Relaxed structures: Ni3In

In Ni3In, one In atom in 6 was replaced by Si, Zr or Ta. All runs used one cell of 24 atoms, in which the atoms and the lattice relaxed.

Si substituting for In in Ni3In (P63/mmc), 1 in 6, spin-polarized, relaxed in r2SCAN:
{"group": "R32", "cell": {"a": 9.039, "c": 12.488}, "sites": [["In", "6c", 0, 0, 0.1635], ["In", "9d", 0, 0.3298, 0], ["Ni", "9d", 0, 0.8146, 0], ["Ni", "9e", 0, 0.5151, 0.5], ["Ni", "18f", 0.0035, 0.8354, 0.3382], ["Ni", "18f", 0.0121, 0.5127, 0.166], ["Si", "3b", 0, 0, 0.5]]}

Si substituting for In in Ni3In (P63/mmc), 1 in 6, spin-polarized, relaxed in PBEsol:
{"group": "R32", "cell": {"a": 9.008, "c": 12.44}, "sites": [["In", "6c", 0, 0, 0.1638], ["In", "9d", 0, 0.3302, 0], ["Ni", "9d", 0, 0.8159, 0], ["Ni", "9e", 0, 0.5147, 0.5], ["Ni", "18f", 0.0031, 0.8349, 0.3378], ["Ni", "18f", 0.0116, 0.512, 0.166], ["Si", "3b", 0, 0, 0.5]]}

Zr substituting for In in Ni3In (P63/mmc), 1 in 6, spin-polarized, relaxed in r2SCAN:
{"group": "R32", "cell": {"a": 9.162, "c": 12.558}, "sites": [["In", "6c", 0, 0, 0.1684], ["In", "9d", 0, 0.3351, 0], ["Ni", "9d", 0, 0.826, 0], ["Ni", "9e", 0, 0.5098, 0.5], ["Ni", "18f", 0.0001, 0.5109, 0.8329], ["Ni", "18f", 0.0013, 0.8215, 0.6664], ["Zr", "3b", 0, 0, 0.5]]}

Zr substituting for In in Ni3In (P63/mmc), 1 in 6, spin-polarized, relaxed in PBEsol:
{"group": "R32", "cell": {"a": 9.118, "c": 12.518}, "sites": [["In", "6c", 0, 0, 0.1681], ["In", "9d", 0, 0.3349, 0], ["Ni", "9d", 0, 0.8261, 0], ["Ni", "9e", 0, 0.5087, 0.5], ["Ni", "18f", 0.0001, 0.5104, 0.1671], ["Ni", "18f", 0.001, 0.8223, 0.6663], ["Zr", "3b", 0, 0, 0.5]]}

Ta substituting for In in Ni3In (P63/mmc), 1 in 6, spin-polarized, relaxed in r2SCAN:
{"group": "R32", "cell": {"a": 9.093, "c": 12.562}, "sites": [["In", "6c", 0, 0, 0.1664], ["In", "9d", 0, 0.3328, 0], ["Ni", "9d", 0, 0.8218, 0], ["Ni", "9e", 0, 0.5121, 0.5], ["Ni", "18f", 0.0011, 0.8276, 0.3359], ["Ni", "18f", 0.0057, 0.5112, 0.1666], ["Ta", "3b", 0, 0, 0.5]]}

Ta substituting for In in Ni3In (P63/mmc), 1 in 6, spin-polarized, relaxed in PBEsol:
{"group": "R32", "cell": {"a": 9.062, "c": 12.518}, "sites": [["In", "6c", 0, 0, 0.1662], ["In", "9d", 0, 0.3327, 0], ["Ni", "9d", 0, 0.8223, 0], ["Ni", "9e", 0, 0.5112, 0.5], ["Ni", "18f", 0.001, 0.8278, 0.3358], ["Ni", "18f", 0.0054, 0.5109, 0.1666], ["Ta", "3b", 0, 0, 0.5]]}
